Relaxed structures: SnSi3CGe3

One point defect at a time was put into SnSi3CGe3: Si-on-C antisite; Ge vacancy (site 1 of 3); Ge vacancy (site 3 of 3). The perfect cell has 32 atoms. Its lattice was held, and the atoms relaxed.

SnSi3CGe3 (R3m), relaxed in PBE (GPAW):
{"group": "R3m", "cell": {"a": 3.873, "c": 38.065}, "sites": [["C", "3a", 0, 0, 0.6936], ["Ge", "3a", 0, 0, 0.1858], ["Ge", "3a", 0, 0, 0.4333], ["Ge", "3a", 0, 0, 0.9384], ["Si", "3a", 0, 0, 0.2495], ["Si", "3a", 0, 0, 0.4969], ["Si", "3a", 0, 0, 0.7437], ["Sn", "3a", 0, 0, 0.0088]]}

A neutral Si-on-C antisite in SnSi3CGe3 (R3m), 32-atom cell, relaxed in PBE (GPAW):
{"group": "R3m", "cell": {"a": 7.747, "c": 38.065}, "sites": [["C", "9b", 0.0029, 0.5015, 0.3068], ["Ge", "3a", 0, 0, 0.0619], ["Ge", "3a", 0, 0, 0.5665], ["Ge", "3a", 0, 0, 0.8139], ["Ge", "9b", 0.0002, 0.5001, 0.8143], ["Ge", "9b", 0.0096, 0.5048, 0.5654], ["Ge", "9b", 0.1692, 0.3383, 0.3961], ["Si", "3a", 0, 0, 0.2469], ["Si", "3a", 0, 0, 0.3066], ["Si", "3a", 0, 0, 0.503], ["Si", "3a", 0, 0, 0.7522], ["Si", "9b", 0.0024, 0.5012, 0.2568], ["Si", "9b", 0.0036, 0.5018, 0.5025], ["Si", "9b", 0.1668, 0.3336, 0.0838], ["Sn", "3a", 0, 0, 0.9916], ["Sn", "9b", 0.1802, 0.3605, 0.3267]]}

A neutral Ge vacancy (site 1 of 3) in SnSi3CGe3 (R3m), 32-atom cell, relaxed in PBE (GPAW):
{"group": "R3m", "cell": {"a": 7.747, "c": 38.065}, "sites": [["C", "3a", 0, 0, 0.3067], ["C", "9b", 0.0039, 0.5019, 0.3071], ["Ge", "3a", 0, 0, 0.5655], ["Ge", "3a", 0, 0, 0.8137], ["Ge", "9b", 0.0032, 0.5016, 0.8124], ["Ge", "9b", 0.0036, 0.5018, 0.0623], ["Ge", "9b", 0.1667, 0.3334, 0.8999], ["Si", "3a", 0, 0, 0.2571], ["Si", "3a", 0, 0, 0.5014], ["Si", "3a", 0, 0, 0.7498], ["Si", "9b", 0.0299, 0.515, 0.7483], ["Si", "9b", 0.1668, 0.3335, 0.5908], ["Si", "9b", 0.1669, 0.3339, 0.8363], ["Sn", "3a", 0, 0, 0.9967], ["Sn", "9b", 0.1678, 0.3356, 0.3253]]}

A neutral Ge vacancy (site 3 of 3) in SnSi3CGe3 (R3m), 32-atom cell, relaxed in PBE (GPAW):
{"group": "R3m", "cell": {"a": 7.747, "c": 38.065}, "sites": [["C", "3a", 0, 0, 0.3057], ["C", "9b", 0.0024, 0.5012, 0.3046], ["Ge", "3a", 0, 0, 0.0645], ["Ge", "3a", 0, 0, 0.8141], ["Ge", "9b", 0.0007, 0.5004, 0.0615], ["Ge", "9b", 0.1693, 0.3386, 0.8978], ["Ge", "9b", 0.1764, 0.3527, 0.1494], ["Si", "3a", 0, 0, 0.256], ["Si", "3a", 0, 0, 0.5151], ["Si", "3a", 0, 0, 0.7501], ["Si", "9b", 0.1687, 0.3374, 0.8344], ["Si", "9b", 0.1687, 0.3374, 0.085], ["Si", "9b", 0.1718, 0.3436, 0.5887], ["Sn", "3a", 0, 0, 0.992], ["Sn", "9b", 0.0008, 0.5004, 0.9906]]}
